Magnetic moments of Ag8Cu3Co2O10 (Cm)

The starting structure is that of Na8Cu5O10 (Cm), with the Cu on one of its sites replaced by Co, and Na replaced by Ag.

VASP relaxed the atoms and the lattice in PBE+U, with PBE PAW potentials (O, Co, Cu, Ag), a 520 eV cutoff, Gaussian smearing of 0.05 eV, U = 3.32 eV on Co d and 4×4×4 k-points along the computed cell's own vectors. r2SCAN was run once at that geometry, with no U, from the same starting spins. The spins are collinear and spin–orbit coupling is left out, so no moment has an orbital part. An atom's moment is the part within a sphere round it, so the atoms' moments needn't add up to the cell's. In a test, such moments on V to Ni lay typically 0.2 to 0.4 μB from measured ordered moments. In a test, a search of spin orders like the one below ended with antiparallel spins for three in four known antiferromagnets, and with parallel ones for seven in eight ferromagnets.

Computing times, on virtual CPUs of a shared Intel Xeon server
Method | k-points | Work | Runs | Total CPU time
PBE+U (VASP) | 4×4×4 | 1 cell of 23 atoms, relaxed | 33 | 65 h
r2SCAN (VASP) | 4×4×4 | 1 cell of 23 atoms, fixed geometry | 1 | 4.9 h
A total includes any relaxation, mostly from another method's geometry, and further runs for band edges, spin states, other properties or references, whose cells and meshes can differ.

A machine-learned potential finds that the relaxed structure, once disturbed, distorts and gains about 9 meV per atom or more. The atoms moved far, or the cell changed much in shape, as it relaxed. So its bonds may not be those of the starting structure. In a metal, r2SCAN tends to overstate moments. The PBE+U formation energy is against the pure elements, each relaxed by the same method but with no U on Co. It includes the fitted corrections of Wang et al. (2021) that the Materials Project uses: −0.687 eV for each O and −1.638 eV for each Co. In a test on known compounds, such values lay typically 0.05 eV per atom from measured enthalpies, and over 0.18 in one case of ten. It doesn't show whether the crystal is stable against other compounds.

Property | Method and value
Net spin moment of the 23-atom cell | PBE+U gives 0.01 μB, r2SCAN gives 0.00 μB
Formation energy | PBE+U gives −0.613 eV/atom
Volume | PBE+U gives 14.77 Å³ per atom

In PBE+U the state given has antiparallel spins that cancel, and no gap or one of under 0.1 eV. Its spins started with sizes of 0.6 μB on Co. The crystal was first relaxed from a start with parallel spins, and one other pattern of signs was then tried at that geometry. That lay 12 meV per atom of Co below the first state, so it was relaxed in its turn and is the one given. The first had parallel spins, with a net moment of 4.77 μB for this cell. An order that wasn't tried may lie lower. The relaxation kept the symmetry of the atoms and their starting spins. Any distortions of under 0.02 Å were then averaged out.

The crystal is monoclinic (Cm). Its 23-atom cell in fractional coordinates:
a, b, c = 8.001, 8.001, 6.564 Å; α, β, γ = 97.39°, 97.39°, 122.94°
O 0.1072 0.4942 0.4456
O 0.3646 0.3646 0.4492
O 0.5923 0.8068 0.0329
O 0.8068 0.5923 0.0329
O 0.0608 0.4414 0.0532
O 0.4942 0.1072 0.4456
O 0.3276 0.3276 0.0745
O 0.6724 0.8802 0.4276
O 0.4414 0.0608 0.0532
O 0.8802 0.6724 0.4276
Co 0.2183 0.4172 0.2587
Co 0.4172 0.2183 0.2587
Cu 0.5452 0.9589 0.2373
Cu 0.7352 0.7352 0.2263
Cu 0.9589 0.5452 0.2373
Ag 0.6199 0.8372 0.7266
Ag 0.9307 0.215 0.5867
Ag 0.3656 0.3656 0.7658
Ag 0.639 0.2167 0.824
Ag 0.8372 0.6199 0.7266
Ag 0.215 0.9307 0.5867
Ag 0.2167 0.639 0.824
Ag 0.0295 0.0295 0.8939

Spin moments in μB, in the same order of atoms:
PBE+U: 0.02 0.00 0.00 0.00 0.03 −0.02 0.00 0.00 −0.02 0.00 1.91 −1.91 −0.02 0.00 0.02 0.00 0.00 0.00 0.00 0.00 0.00 0.00 0.00
r2SCAN: 0.05 0.00 0.01 −0.01 0.06 −0.05 0.00 0.00 −0.06 0.00 1.79 −1.79 0.02 0.00 −0.01 0.00 0.00 0.00 −0.01 0.00 0.00 0.01 0.00